Relaxed structures: BaAl2HfO6

In BaAl2HfO6, every Ba atom was replaced by Mg, Ca, Sr or Pb. Each began in the structure of BaAl2HfO6, and the atoms and the lattice relaxed within its symmetry.

BaAl2HfO6 (R32), unstable to distortion according to a learned potential, relaxed in LDA (VASP):
{"group": "R32", "cell": {"a": 5.286, "c": 12.927}, "sites": [["Al", "6c", 0, 0, 0.2534], ["Ba", "3a", 0, 0, 0], ["Hf", "3b", 0, 0, 0.5], ["O", "9d", 0, 0.4655, 0], ["O", "9e", 0, 0.6147, 0.5]]}

BaAl2HfO6 (R32), unstable to distortion according to a learned potential, relaxed in r2SCAN+rVV10 (our DFT code):
{"group": "R32", "cell": {"a": 5.326, "c": 13.086}, "sites": [["Al", "6c", 0, 0, 0.2542], ["Ba", "3a", 0, 0, 0], ["Hf", "3b", 0, 0, 0.5], ["O", "9d", 0, 0.4661, 0], ["O", "9e", 0, 0.6144, 0.5]]}

MgAl2HfO6 (R32), unstable to distortion according to a learned potential, relaxed in r2SCAN (our DFT code):
{"group": "R32", "cell": {"a": 5.098, "c": 12.471}, "sites": [["Al", "6c", 0, 0, 0.2521], ["Hf", "3b", 0, 0, 0.5], ["Mg", "3a", 0, 0, 0], ["O", "9d", 0, 0.3924, 0], ["O", "9e", 0, 0.6088, 0.5]]}

MgAl2HfO6 (R32), unstable to distortion according to a learned potential, relaxed in PBEsol (GPAW):
{"group": "R32", "cell": {"a": 5.122, "c": 12.465}, "sites": [["Al", "6c", 0, 0, 0.2519], ["Hf", "3b", 0, 0, 0.5], ["Mg", "3a", 0, 0, 0], ["O", "9d", 0, 0.3918, 0], ["O", "9e", 0, 0.6092, 0.5]]}

MgAl2HfO6 (R32), unstable to distortion according to a learned potential, relaxed in LDA (VASP):
{"group": "R32", "cell": {"a": 5.064, "c": 12.301}, "sites": [["Al", "6c", 0, 0, 0.2517], ["Hf", "3b", 0, 0, 0.5], ["Mg", "3a", 0, 0, 0], ["O", "9d", 0, 0.3918, 0], ["O", "9e", 0, 0.6091, 0.5]]}

MgAl2HfO6 (R32), unstable to distortion according to a learned potential, relaxed in r2SCAN+rVV10 (our DFT code):
{"group": "R32", "cell": {"a": 5.09, "c": 12.426}, "sites": [["Al", "6c", 0, 0, 0.252], ["Hf", "3b", 0, 0, 0.5], ["Mg", "3a", 0, 0, 0], ["O", "9d", 0, 0.3924, 0], ["O", "9e", 0, 0.6082, 0.5]]}

CaAl2HfO6 (R32), unstable to distortion according to a learned potential, relaxed in r2SCAN (our DFT code):
{"group": "R32", "cell": {"a": 5.199, "c": 12.527}, "sites": [["Al", "6c", 0, 0, 0.2523], ["Ca", "3a", 0, 0, 0], ["Hf", "3b", 0, 0, 0.5], ["O", "9d", 0, 0.4291, 0], ["O", "9e", 0, 0.608, 0.5]]}

CaAl2HfO6 (R32), unstable to distortion according to a learned potential, relaxed in LDA (VASP):
{"group": "R32", "cell": {"a": 5.157, "c": 12.335}, "sites": [["Al", "6c", 0, 0, 0.2517], ["Ca", "3a", 0, 0, 0], ["Hf", "3b", 0, 0, 0.5], ["O", "9d", 0, 0.427, 0], ["O", "9e", 0, 0.6083, 0.5]]}

CaAl2HfO6 (R32), unstable to distortion according to a learned potential, relaxed in r2SCAN+rVV10 (our DFT code):
{"group": "R32", "cell": {"a": 5.189, "c": 12.48}, "sites": [["Al", "6c", 0, 0, 0.2521], ["Ca", "3a", 0, 0, 0], ["Hf", "3b", 0, 0, 0.5], ["O", "9d", 0, 0.4292, 0], ["O", "9e", 0, 0.6072, 0.5]]}

SrAl2HfO6 (R32), unstable to distortion according to a learned potential, relaxed in LDA (VASP):
{"group": "R32", "cell": {"a": 5.211, "c": 12.584}, "sites": [["Al", "6c", 0, 0, 0.2522], ["Hf", "3b", 0, 0, 0.5], ["O", "9d", 0, 0.4486, 0], ["O", "9e", 0, 0.6095, 0.5], ["Sr", "3a", 0, 0, 0]]}

SrAl2HfO6 (R32), unstable to distortion according to a learned potential, relaxed in r2SCAN+rVV10 (our DFT code):
{"group": "R32", "cell": {"a": 5.243, "c": 12.72}, "sites": [["Al", "6c", 0, 0, 0.2528], ["Hf", "3b", 0, 0, 0.5], ["O", "9d", 0, 0.4492, 0], ["O", "9e", 0, 0.6085, 0.5], ["Sr", "3a", 0, 0, 0]]}

PbAl2HfO6 (R32), unstable to distortion according to a learned potential, relaxed in LDA (VASP):
{"group": "R32", "cell": {"a": 5.242, "c": 12.699}, "sites": [["Al", "6c", 0, 0, 0.2521], ["Hf", "3b", 0, 0, 0.5], ["O", "9d", 0, 0.4528, 0], ["O", "9e", 0, 0.6118, 0.5], ["Pb", "3a", 0, 0, 0]]}

PbAl2HfO6 (R32), unstable to distortion according to a learned potential, relaxed in r2SCAN+rVV10 (our DFT code):
{"group": "R32", "cell": {"a": 5.278, "c": 12.857}, "sites": [["Al", "6c", 0, 0, 0.2528], ["Hf", "3b", 0, 0, 0.5], ["O", "9d", 0, 0.4526, 0], ["O", "9e", 0, 0.6115, 0.5], ["Pb", "3a", 0, 0, 0]]}

SrAl2HfO6 (R32), held on the lattice of BaAl2HfO6, relaxed in r2SCAN (our DFT code):
{"group": "R32", "cell": {"a": 5.339, "c": 13.14}, "sites": [["Al", "6c", 0, 0, 0.2548], ["Hf", "3b", 0, 0, 0.5], ["O", "9d", 0, 0.4485, 0], ["O", "9e", 0, 0.6151, 0.5], ["Sr", "3a", 0, 0, 0]]}

SrAl2HfO6 (R32), held on the lattice of BaAl2HfO6, relaxed in PBEsol (GPAW):
{"group": "R32", "cell": {"a": 5.349, "c": 13.1}, "sites": [["Al", "6c", 0, 0, 0.2541], ["Hf", "3b", 0, 0, 0.5], ["O", "9d", 0, 0.4469, 0], ["O", "9e", 0, 0.615, 0.5], ["Sr", "3a", 0, 0, 0]]}

SrAl2HfO6 (R32), held on the lattice of BaAl2HfO6, relaxed in LDA (VASP):
{"group": "R32", "cell": {"a": 5.286, "c": 12.927}, "sites": [["Al", "6c", 0, 0, 0.2537], ["Hf", "3b", 0, 0, 0.5], ["O", "9d", 0, 0.4482, 0], ["O", "9e", 0, 0.6144, 0.5], ["Sr", "3a", 0, 0, 0]]}

SrAl2HfO6 (R32), held on the lattice of BaAl2HfO6, relaxed in r2SCAN+rVV10 (our DFT code):
{"group": "R32", "cell": {"a": 5.326, "c": 13.086}, "sites": [["Al", "6c", 0, 0, 0.2545], ["Hf", "3b", 0, 0, 0.5], ["O", "9d", 0, 0.4487, 0], ["O", "9e", 0, 0.614, 0.5], ["Sr", "3a", 0, 0, 0]]}
